Relaxed structures: Bi3SbSe6

In a sheet of Bi3SbSe6, a fraction x of the Se atoms was replaced by S. Every composition used one cell of 20 atoms with 12 of these sites, and the atoms and the in-plane lattice relaxed.

A sheet of Bi6Sb2Se11S, relaxed in PBEsol (GPAW):
20
Lattice="0 -8.1355 0 7.0519 4.0678 0 0 0 19.9422" pbc="T T F"
Se 4.794 -4.073 6.494
Se 1.089 -2.034 6.468
Se 4.794 0.005 6.494
S 1.071 -6.102 6.655
Sb 5.933 -2.034 8.014
Sb 5.893 2.034 7.994
Bi 2.332 -4.077 8.053
Bi 2.332 0.009 8.053
Se 7.045 -4.066 9.912
Se 3.518 -2.034 9.915
Se 7.045 -0.002 9.912
Se 3.531 2.034 9.929
Bi 1.178 -6.102 11.823
Bi 1.182 -2.034 11.824
Bi 4.695 -4.068 11.893
Bi 4.695 0.001 11.893
Se 2.348 -4.065 13.443
Se 2.348 -0.003 13.443
Se 5.875 -2.034 13.457
Se 5.873 2.034 13.457

A sheet of Bi6Sb2Se7S5, relaxed in PBEsol (GPAW):
20
Lattice="0.0011 -8.0526 0 6.9827 4.0253 0 0 0 19.8382" pbc="T T F"
Se 4.756 -4.039 6.419
Se 4.757 0.01 6.418
S 1.077 -6.038 6.584
S 1.066 -2.017 6.65
Sb 5.871 -2.014 7.927
Bi 2.322 -4.058 8.049
Bi 2.323 0.029 8.049
Sb 5.857 2.011 7.96
S 3.441 -6.042 9.886
Se 6.976 -4.027 9.867
Se 3.493 -2.013 9.872
Se 6.981 -0.001 9.879
Bi 1.187 -6.05 11.747
Bi 4.641 -4.033 11.836
Bi 1.177 -2 11.822
Bi 4.627 0.008 11.822
S 5.792 -2.014 13.188
S 2.338 0.004 13.242
Se 2.334 -4.03 13.429
Se 5.806 2.016 13.442

A sheet of Bi6Sb2SeS11, relaxed in PBEsol (GPAW):
20
Lattice="0 -7.9224 0 6.8824 3.9612 0 0 0 19.6719" pbc="T T F"
S 1.043 -5.936 6.54
S 1.043 -1.986 6.54
S 4.696 0 6.493
S 4.69 -3.961 6.559
Sb 5.753 -1.964 7.902
Sb 5.753 1.964 7.902
Bi 2.277 -3.961 8.027
Bi 2.312 0 7.964
S 3.407 -5.939 9.801
S 0.03 -3.961 9.786
S 3.407 -1.983 9.801
Se 0 0 9.788
Bi 1.166 -5.919 11.673
Bi 4.555 -3.961 11.735
Bi 1.166 -2.004 11.673
Bi 4.583 0 11.665
S 5.715 -1.969 13.133
S 2.325 0 13.12
S 5.715 1.969 13.133
S 2.305 -3.961 13.198
